Relaxed structures from a DFT study of N on O's site in MgO (Fm-3m)

They can include metastable forms and reference structures, such as a clean host or a free molecule. Learned potentials proposed many of the starting structures, and made any amorphous part.

A periodic cell (Mg39NO38, charge +1, net moment 2 μB), relaxed in DD-RSH-CAM:
78
Lattice="-6.306 4.204 6.306 -6.306 -6.306 4.204 6.306 4.204 6.306" pbc="T T T"
O -2.108 -2.113 2.111
Mg -2.12 -0.019 2.103
O -0.01 -0.003 2.094
Mg -4.224 -4.237 4.069
O -4.204 -2.136 4.233
Mg -2.105 -2.106 4.213
Mg -4.203 0.011 4.196
O -2.102 0.003 4.203
Mg 0.005 0.008 4.192
O -4.203 2.103 4.201
Mg -2.117 2.107 4.213
O 0.029 2.108 4.168
Mg 2.124 2.14 4.336
Mg -6.456 -4.227 6.283
N -4.203 -4.202 6.305
O -6.28 -2.132 6.305
O -2.09 -2.094 6.311
Mg -4.178 -1.979 6.334
Mg -6.314 0.011 6.299
O -4.201 0.017 6.305
Mg -2.083 0.019 6.3
O 0.008 0.016 6.294
O -6.305 2.104 6.31
Mg -4.201 2.091 6.292
O -2.094 2.112 6.307
Mg -0.004 2.111 6.317
O 2.107 2.11 6.324
O -4.21 4.192 6.292
O 4.202 4.205 6.308
Mg 6.297 4.2 6.299
O -8.405 -2.099 8.403
Mg -6.302 -2.103 8.404
O -4.196 -2.085 8.419
Mg -2.091 -2.093 8.412
Mg -8.401 -0.003 8.394
O -6.312 -0.005 8.404
Mg -4.204 0.015 8.419
O -2.101 0.003 8.402
Mg -0.015 0 8.39
Mg -6.322 2.087 8.411
O -4.205 2.09 8.406
Mg -2.092 2.096 8.411
O 0.001 2.102 8.415
Mg 2.102 2.106 8.4
Mg -4.228 4.086 8.377
O -2.125 4.239 8.406
Mg 0.017 4.192 8.411
O 2.103 4.196 8.415
Mg -8.41 -2.097 10.511
O -6.307 -2.099 10.512
Mg -4.202 -2.081 10.526
O -8.435 -0.001 10.543
Mg -6.289 0.001 10.498
O -4.203 0.004 10.51
Mg -2.119 0.001 10.492
O -0.001 -0.005 10.51
O -6.304 2.104 10.508
Mg -4.203 2.096 10.515
O -2.103 2.107 10.507
Mg 0.004 2.098 10.517
O -4.202 4.243 10.477
Mg -2.103 4.213 10.5
O 0.004 4.204 10.51
O -2.099 6.316 10.507
Mg 0.019 6.309 10.526
Mg -8.256 0.028 12.632
O -6.276 0.003 12.612
Mg -4.203 0.002 12.611
O -2.13 0.002 12.609
Mg -6.286 2.126 12.607
O -4.203 2.115 12.602
Mg -2.116 2.118 12.605
Mg -4.202 4.205 12.616
O -2.101 4.209 12.602
Mg -2.085 6.31 12.627
O -6.302 2.105 14.709
Mg -4.203 2.086 14.695
O -4.207 4.2 14.693

A periodic cell (Mg39NO38, net moment 1 μB), relaxed in DD-RSH-CAM:
78
Lattice="-6.306 4.204 6.306 -6.306 -6.306 4.204 6.306 4.204 6.306" pbc="T T T"
O -2.102 -2.1 2.11
Mg -2.101 0.002 2.105
O 0.003 0.007 2.099
Mg -6.306 -6.304 4.205
Mg -4.232 -4.229 4.16
O -4.207 -2.107 4.21
Mg -2.109 -2.107 4.217
Mg -4.202 0.003 4.204
O -2.099 0.004 4.204
Mg 0.011 0.014 4.194
O -4.201 2.1 4.2
Mg -2.1 2.106 4.204
O 0.013 2.113 4.195
Mg 2.134 2.136 4.251
Mg -6.345 -4.175 6.278
N -4.202 -4.199 6.308
O -6.331 -2.07 6.308
Mg -4.225 -2.061 6.333
O -2.1 -2.1 6.312
Mg -6.314 0.012 6.308
O -4.206 0.007 6.308
Mg -2.098 0.005 6.303
O 0.004 0.008 6.301
O -6.301 2.106 6.315
Mg -4.201 2.097 6.301
O -2.095 2.104 6.302
Mg 0.003 2.108 6.307
O 2.107 2.112 6.312
O -4.202 4.18 6.281
O -8.407 -2.098 8.41
Mg -6.306 -2.094 8.41
O -4.201 -2.068 8.436
Mg -2.097 -2.094 8.41
Mg -8.406 0.004 8.41
O -6.308 0.008 8.415
Mg -4.202 0.015 8.417
O -2.102 0.006 8.402
Mg -0.005 0.003 8.399
Mg -6.306 2.106 8.415
O -4.198 2.104 8.409
Mg -2.09 2.1 8.409
O 0.01 2.101 8.408
Mg 2.105 2.105 8.408
Mg -4.178 4.172 8.384
O -2.072 4.181 8.41
Mg 0.009 4.198 8.409
O 2.105 4.206 8.411
Mg -8.404 -2.1 10.511
O -6.303 -2.096 10.511
Mg -4.201 -2.087 10.519
O -2.1 -2.096 10.515
O -8.417 -0.002 10.522
Mg -6.303 0.005 10.513
O -4.203 0.011 10.517
Mg -2.107 0.006 10.503
O -0.024 0.004 10.485
O -6.304 2.108 10.513
Mg -4.201 2.108 10.513
O -2.103 2.108 10.512
Mg 0.001 2.108 10.511
O -4.196 4.218 10.507
Mg -2.098 4.208 10.512
O 0.006 4.208 10.511
O -2.073 6.312 10.539
Mg 0.01 6.309 10.52
Mg -8.365 -0.02 12.643
O -6.298 0.002 12.616
Mg -4.202 0.005 12.613
O -2.106 0.008 12.611
Mg -6.302 2.11 12.611
O -4.202 2.109 12.612
Mg -2.107 2.117 12.614
Mg -4.203 4.21 12.615
O -2.107 4.214 12.615
Mg -2.092 6.312 12.624
O -6.304 2.106 14.712
Mg -4.202 2.096 14.708
O -4.204 4.204 14.711

A periodic cell (Mg39NO38, charge -1), relaxed in DD-RSH-CAM:
78
Lattice="-6.306 4.204 6.306 -6.306 -6.306 4.204 6.306 4.204 6.306" pbc="T T T"
O -2.105 -2.103 2.095
Mg -2.099 0.002 2.1
O -0.031 -0.031 2.101
Mg -6.3 -6.3 4.207
Mg -4.203 -4.203 4.248
O -4.203 -2.068 4.167
Mg -2.105 -2.105 4.205
Mg -4.203 -0.002 4.201
O -2.103 0.003 4.201
Mg 0.005 0.007 4.199
O -4.203 2.095 4.197
Mg -2.099 2.104 4.202
O -0.031 2.106 4.236
Mg 2.103 2.105 4.156
Mg -6.258 -4.202 6.304
N -4.203 -4.202 6.304
O -6.337 -2.067 6.304
Mg -4.202 -2.146 6.303
O -2.068 -2.067 6.303
Mg -6.304 0.002 6.303
O -4.203 0 6.302
Mg -2.101 0.001 6.303
O 0.005 0.005 6.31
O -6.301 2.1 6.308
Mg -4.204 2.102 6.307
O -2.105 2.099 6.308
Mg 0.001 2.105 6.305
O 2.103 2.108 6.302
O -4.203 4.171 6.274
O -8.409 -2.102 8.406
Mg -6.301 -2.103 8.401
O -4.203 -2.064 8.438
Mg -2.106 -2.103 8.401
Mg -8.407 0.001 8.408
O -6.301 0.007 8.403
Mg -4.202 0.004 8.403
O -2.104 0.007 8.403
Mg 0.002 0.002 8.408
Mg -6.305 2.106 8.408
O -4.203 2.107 8.409
Mg -2.102 2.105 8.408
O 0.005 2.102 8.402
Mg 2.103 2.102 8.404
O -2.068 4.174 8.407
Mg 0 4.207 8.406
O 2.103 4.213 8.397
Mg -4.203 4.253 8.408
Mg -8.41 -2.097 10.514
O -6.303 -2.098 10.509
Mg -4.203 -2.099 10.504
O -2.102 -2.098 10.509
O -8.375 0.001 10.476
Mg -6.306 0.003 10.508
O -4.202 0.012 10.515
Mg -2.099 0.003 10.508
O -0.032 0.002 10.476
O -6.303 2.104 10.51
Mg -4.203 2.108 10.51
O -2.103 2.104 10.51
Mg 0.006 2.1 10.511
O -4.204 4.175 10.545
Mg -2.106 4.211 10.505
O 0.002 4.207 10.506
O -2.067 6.31 10.541
Mg 0 6.308 10.509
Mg -8.454 0.002 12.611
O -6.306 0.003 12.611
Mg -4.203 0.002 12.611
O -2.1 0.002 12.61
Mg -6.306 2.104 12.611
O -4.202 2.098 12.621
Mg -2.099 2.104 12.611
Mg -4.203 4.21 12.613
O -2.105 4.209 12.616
Mg -2.102 6.309 12.609
O -6.304 2.103 14.712
Mg -4.203 2.104 14.717
O -4.203 4.203 14.715
